Crystal record: AgSbF6 (Fm-3m)

AgSbF6 was modelled from CuSbF6 (Fm-3m; itself a constructed crystal) by replacing Cu by Ag.

How was it computed?
The geometry is from r2SCAN (VASP, 520 eV cutoff) under symmetry constraints. Single-point runs followed with the hybrid HSE06 (VASP). Values from PBEsol (VASP) follow a separate relaxation.

Computing times, on virtual CPUs of a shared Intel Xeon server
Method | k-points | One run
r2SCAN (VASP) | 9×9×9 | not given
r2SCAN (GPAW) | 9×9×9 | 15 min on 8 CPUs
PBEsol (VASP) | 9×9×9 | not given
SCAN (GPAW) | 9×9×9 | 19 min on 6 CPUs
SCAN+rVV10 (VASP) | 9×9×9 | not given
HSE06 (VASP) | 8×8×8 | not given
HSEsol (VASP) | 5×5×5 | not given
HSE06+BSE (VASP) | 7×7×7 | not given
One run is the wall time to compute the 8-atom cell from scratch, at fixed geometry with those k-points, plus any analysis of its bands, orbitals and charges, which differs between methods. HSE06 (VASP) takes its exact exchange from every second k-point along each axis. The time of a method with +BSE in its name includes its semilocal bands and screening, but not the run whose gap it borrows.

A machine-learned potential finds that this structure, once disturbed, distorts and gains at least 5 meV per atom. Spin-orbit coupling is left out of the properties listed below, though the crystal holds Sb.

What does the calculation predict?
Property | r2SCAN | HSE06 | PBEsol
Band gap (eV) | 1.93 | 3.33 | 1.21
Formation energy (eV/atom) | −2.233 | n/a | −2.014
Volume per atom (Å³) | 19.94 | n/a | 19.74
Bulk modulus (GPa) | n/a | n/a | 33
Harmonic-mean electron mass (m_e) | 0.591 | n/a | 0.572
Shear modulus (GPa) | n/a | n/a | 7

In r2SCAN the gap is direct; the valence edge is mainly Ag d; the conduction edge is mainly Sb s and Ag s. In GPAW, r2SCAN gives a band gap of 2.28 eV. Excitons were added by the Bethe-Salpeter equation (HSE06+BSE, in VASP), on r2SCAN bands moved rigidly to the gap of HSE06. In tests, such excitons' binding energies lay 10 to 90% above those of published calculations. The ions are held still. In a polar crystal their screening weakens the real binding, at times severalfold if it is well under 1 eV. In HSE06+BSE, the lowest direct exciton's binding energy is 1.40 eV. The binding energy counts from the smallest direct gap, and that exciton is dark or weak.

What has been measured?
A sample of this composition has been made, with a cell that fits Ia-3 (quoted by Mazej et al., 2007).

What is known of its stability?
At 0 K, PBEsol finds it unstable, with imaginary vibration at the zone centre (down to 26i cm⁻¹).

Where are the atoms?
data_AgSbF6
_symmetry_space_group_name_H-M 'Fm-3m'
_symmetry_Int_Tables_number 225
_cell_length_a 8.61
_cell_length_b 8.61
_cell_length_c 8.61
_cell_angle_alpha 90
_cell_angle_beta 90
_cell_angle_gamma 90
loop_
_atom_site_label
_atom_site_fract_x
_atom_site_fract_y
_atom_site_fract_z
F1 0 0 0.2792
Ag1 0 0 0
Sb1 0 0 0.5